Relaxed structures: SrScAs

In SrScAs, every Sr atom was replaced by Ca or La. Each began in the structure of SrScAs, and the atoms and the lattice relaxed within its symmetry.

SrScAs (P4/nmm), relaxed in vdW-DF3-opt2 (Quantum ESPRESSO):
{"group": "P4/nmm", "origin": 2, "cell": {"a": 4.253, "c": 9.221}, "sites": [["As", "2c", 0.25, 0.25, 0.1921], ["Sc", "2a", 0.25, 0.75, 0], ["Sr", "2c", 0.25, 0.25, 0.6755]]}

SrScAs (P4/nmm), relaxed in LDA (GPAW):
{"group": "P4/nmm", "origin": 2, "cell": {"a": 4.201, "c": 8.961}, "sites": [["As", "2c", 0.25, 0.25, 0.1964], ["Sc", "2a", 0.25, 0.75, 0], ["Sr", "2c", 0.25, 0.25, 0.6727]]}

SrScAs (P4/nmm), relaxed in LAK (VASP):
{"group": "P4/nmm", "origin": 2, "cell": {"a": 4.309, "c": 9.824}, "sites": [["As", "2c", 0.25, 0.25, 0.183], ["Sc", "2a", 0.25, 0.75, 0], ["Sr", "2c", 0.25, 0.25, 0.6874]]}

SrScAs (P4/nmm), relaxed in HSE06 (our DFT code):
{"group": "P4/nmm", "origin": 2, "cell": {"a": 4.279, "c": 9.687}, "sites": [["As", "2c", 0.25, 0.25, 0.1826], ["Sc", "2a", 0.25, 0.75, 0], ["Sr", "2c", 0.25, 0.25, 0.6855]]}

SrScAs (P4/nmm), relaxed in WC (SIESTA) (doubtful: it relaxed to a cell whose proportions differ from the given one's by over 8%):
{"group": "P4/nmm", "origin": 2, "cell": {"a": 4.27, "c": 8.905}, "sites": [["As", "2c", 0.25, 0.25, 0.2029], ["Sc", "2a", 0.25, 0.75, 0], ["Sr", "2c", 0.25, 0.25, 0.6706]]}

CaScAs (P4/nmm), relaxed in PBEsol (our DFT code):
{"group": "P4/nmm", "origin": 2, "cell": {"a": 4.183, "c": 7.79}, "sites": [["As", "2c", 0.25, 0.25, 0.2491], ["Ca", "2c", 0.25, 0.25, 0.6495], ["Sc", "2a", 0.25, 0.75, 0]]}

CaScAs (P4/nmm), relaxed in LDA (VASP):
{"group": "P4/nmm", "origin": 2, "cell": {"a": 4.129, "c": 7.708}, "sites": [["As", "2c", 0.25, 0.25, 0.2507], ["Ca", "2c", 0.25, 0.25, 0.6487], ["Sc", "2a", 0.25, 0.75, 0]]}

CaScAs (P4/nmm), relaxed in LAK (VASP):
{"group": "P4/nmm", "origin": 2, "cell": {"a": 4.248, "c": 7.977}, "sites": [["As", "2c", 0.25, 0.25, 0.257], ["Ca", "2c", 0.25, 0.25, 0.6538], ["Sc", "2a", 0.25, 0.75, 0]]}

CaScAs (P4/nmm), relaxed in HSE06 (our DFT code):
{"group": "P4/nmm", "origin": 2, "cell": {"a": 4.206, "c": 7.954}, "sites": [["As", "2c", 0.25, 0.25, 0.2549], ["Ca", "2c", 0.25, 0.25, 0.6526], ["Sc", "2a", 0.25, 0.75, 0]]}

CaScAs (P4/nmm), relaxed in WC (SIESTA):
{"group": "P4/nmm", "origin": 2, "cell": {"a": 4.189, "c": 7.829}, "sites": [["As", "2c", 0.25, 0.25, 0.2517], ["Ca", "2c", 0.25, 0.25, 0.6508], ["Sc", "2a", 0.25, 0.75, 0]]}

LaScAs (P4/nmm), relaxed in PBEsol (our DFT code):
{"group": "P4/nmm", "origin": 2, "cell": {"a": 4.203, "c": 8.128}, "sites": [["As", "2c", 0.25, 0.25, 0.236], ["La", "2c", 0.25, 0.25, 0.6443], ["Sc", "2a", 0.25, 0.75, 0]]}

LaScAs (P4/nmm), relaxed in vdW-DF3-opt2 (Quantum ESPRESSO):
{"group": "P4/nmm", "origin": 2, "cell": {"a": 4.219, "c": 8.171}, "sites": [["As", "2c", 0.25, 0.25, 0.2354], ["La", "2c", 0.25, 0.25, 0.6439], ["Sc", "2a", 0.25, 0.75, 0]]}

LaScAs (P4/nmm), relaxed in LDA (VASP):
{"group": "P4/nmm", "origin": 2, "cell": {"a": 4.162, "c": 8.065}, "sites": [["As", "2c", 0.25, 0.25, 0.2345], ["La", "2c", 0.25, 0.25, 0.643], ["Sc", "2a", 0.25, 0.75, 0]]}

LaScAs (P4/nmm), relaxed in LAK (VASP):
{"group": "P4/nmm", "origin": 2, "cell": {"a": 4.32, "c": 8.344}, "sites": [["As", "2c", 0.25, 0.25, 0.2374], ["La", "2c", 0.25, 0.25, 0.647], ["Sc", "2a", 0.25, 0.75, 0]]}

LaScAs (P4/nmm), relaxed in HSE06 (our DFT code):
{"group": "P4/nmm", "origin": 2, "cell": {"a": 4.268, "c": 8.228}, "sites": [["As", "2c", 0.25, 0.25, 0.2438], ["La", "2c", 0.25, 0.25, 0.6482], ["Sc", "2a", 0.25, 0.75, 0]]}

LaScAs (P4/nmm), relaxed in WC (SIESTA):
{"group": "P4/nmm", "origin": 2, "cell": {"a": 4.224, "c": 8.167}, "sites": [["As", "2c", 0.25, 0.25, 0.2359], ["La", "2c", 0.25, 0.25, 0.6456], ["Sc", "2a", 0.25, 0.75, 0]]}

LaScAs (P4/nmm), held on the lattice of SrScAs, relaxed in r2SCAN (our DFT code):
{"group": "P4/nmm", "origin": 2, "cell": {"a": 4.283, "c": 9.723}, "sites": [["As", "2c", 0.25, 0.25, 0.193], ["La", "2c", 0.25, 0.25, 0.6918], ["Sc", "2a", 0.25, 0.75, 0]]}

LaScAs (P4/nmm), held on the lattice of SrScAs, relaxed in PBEsol (our DFT code):
{"group": "P4/nmm", "origin": 2, "cell": {"a": 4.246, "c": 9.271}, "sites": [["As", "2c", 0.25, 0.25, 0.2044], ["La", "2c", 0.25, 0.25, 0.6802], ["Sc", "2a", 0.25, 0.75, 0]]}

LaScAs (P4/nmm), held on the lattice of SrScAs, relaxed in LDA (VASP):
{"group": "P4/nmm", "origin": 2, "cell": {"a": 4.205, "c": 8.91}, "sites": [["As", "2c", 0.25, 0.25, 0.2155], ["La", "2c", 0.25, 0.25, 0.6665], ["Sc", "2a", 0.25, 0.75, 0]]}

LaScAs (P4/nmm), held on the lattice of SrScAs, relaxed in LAK (VASP):
{"group": "P4/nmm", "origin": 2, "cell": {"a": 4.309, "c": 9.825}, "sites": [["As", "2c", 0.25, 0.25, 0.1929], ["La", "2c", 0.25, 0.25, 0.691], ["Sc", "2a", 0.25, 0.75, 0]]}

LaScAs (P4/nmm), held on the lattice of SrScAs, relaxed in HSE06 (our DFT code):
{"group": "P4/nmm", "origin": 2, "cell": {"a": 4.279, "c": 9.687}, "sites": [["As", "2c", 0.25, 0.25, 0.1929], ["La", "2c", 0.25, 0.25, 0.6918], ["Sc", "2a", 0.25, 0.75, 0]]}

LaScAs (P4/nmm), held on the lattice of SrScAs, relaxed in WC (SIESTA) (doubtful: it relaxed to a cell whose proportions differ from the given one's by over 8%):
{"group": "P4/nmm", "origin": 2, "cell": {"a": 4.27, "c": 8.89}, "sites": [["As", "2c", 0.25, 0.25, 0.2224], ["La", "2c", 0.25, 0.25, 0.6614], ["Sc", "2a", 0.25, 0.75, 0]]}
